Relaxed structures: Nb3CN2

In Nb3CN2, every N atom was replaced by O, P or S. Each began in the structure of Nb3CN2, and the atoms and the lattice relaxed within its symmetry.

Nb3CN2 (P-3m1), unstable to distortion according to a learned potential, relaxed in PBEsol (Quantum ESPRESSO):
{"group": "P-3m1", "cell": {"a": 3.113, "c": 15.245}, "sites": [["C", "2d", "1/3", "2/3", 0.4148], ["N", "2c", 0, 0, 0.2464], ["N", "2d", "1/3", "2/3", 0.9182], ["Nb", "1a", 0, 0, 0], ["Nb", "1b", 0, 0, 0.5], ["Nb", "2d", "1/3", "2/3", 0.1648], ["Nb", "2d", "1/3", "2/3", 0.6672]]}

Nb3CO2 (P-3m1), unstable to distortion according to a learned potential, relaxed in PBEsol (Quantum ESPRESSO):
{"group": "P-3m1", "cell": {"a": 2.941, "c": 17.533}, "sites": [["C", "2d", "1/3", "2/3", 0.4233], ["Nb", "1a", 0, 0, 0], ["Nb", "1b", 0, 0, 0.5], ["Nb", "2d", "1/3", "2/3", 0.1735], ["Nb", "2d", "1/3", "2/3", 0.6495], ["O", "2c", 0, 0, 0.2555], ["O", "2d", "1/3", "2/3", 0.9142]]}

Nb3CP2 (P-3m1), unstable to distortion according to a learned potential, relaxed in PBEsol (Quantum ESPRESSO):
{"group": "P-3m1", "cell": {"a": 3.32, "c": 17.851}, "sites": [["C", "2d", "1/3", "2/3", 0.4283], ["Nb", "1a", 0, 0, 0], ["Nb", "1b", 0, 0, 0.5], ["Nb", "2d", "1/3", "2/3", 0.1786], ["Nb", "2d", "1/3", "2/3", 0.6291], ["P", "2c", 0, 0, 0.2717], ["P", "2d", "1/3", "2/3", 0.9101]]}

Nb3CO2 (P-3m1), held on the lattice of Nb3CN2, relaxed in PBEsol (Quantum ESPRESSO):
{"group": "P-3m1", "cell": {"a": 3.113, "c": 15.245}, "sites": [["C", "2d", "1/3", "2/3", 0.4144], ["Nb", "1a", 0, 0, 0], ["Nb", "1b", 0, 0, 0.5], ["Nb", "2d", "1/3", "2/3", 0.1622], ["Nb", "2d", "1/3", "2/3", 0.6624], ["O", "2c", 0, 0, 0.2393], ["O", "2d", "1/3", "2/3", 0.9221]]}
